Crystal record: ZrTiCSe (R3m)

This crystal was built from ZrTiCS (R3m; itself made from TiN by substitution) by replacing S by Se.

Method
VASP relaxed the cell in PBE, with PBE PAW potentials (C, Ti_sv, Se, Zr_sv), a 520 eV cutoff, Gaussian smearing of 0.1 eV. A copy was also relaxed with the machine-learned potential MACE-MPA-0.

Computing times, on virtual CPUs of a shared server
Method | k-points | One run
PBE (VASP) | 14×14×14 | 2.3 min on 1 CPU
MACE-MPA-0 | n/a | under 1 s on 1 CPU
One run is the wall time to compute the 4-atom cell from scratch, at fixed geometry with those k-points, plus any analysis of its bands, orbitals and charges, which differs between methods.

The density of states is a broadened average over interpolated bands, and can be 20% or more from the value at the Fermi level itself. The formation energy's elemental references include diamond-cubic C. The Fermi velocity is from interpolated bands, which at times puts it 10 to 20% too low.

Structure
data_ZrTiCSe
_symmetry_space_group_name_H-M 'R3m'
_symmetry_Int_Tables_number 160
_cell_length_a 3.394
_cell_length_b 3.394
_cell_length_c 18.348
_cell_angle_alpha 90
_cell_angle_beta 90
_cell_angle_gamma 120
loop_
_atom_site_label
_atom_site_fract_x
_atom_site_fract_y
_atom_site_fract_z
C1 0 0 0.2447
Se1 0 0 0.755
Ti1 0 0 0.5221
Zr1 0 0 0.9782

Properties
Formation energy (eV/atom): PBE gives −1.082, MACE-MPA-0 gives −1.074
Volume per atom (Å³): PBE gives 15.25, MACE-MPA-0 gives 15.13
Bulk modulus (GPa): MACE-MPA-0 gives 149
Density of states at E_F (states/eV per atom): PBE gives 0.36
Mean Fermi velocity (10⁵ m/s): PBE gives 2.6

It has no band gap in PBE, and the states at the Fermi level are mainly Ti d and Zr d.

Stability
At 0 K, MACE-MPA-0 finds no imaginary vibration in a supercell of 16 atoms.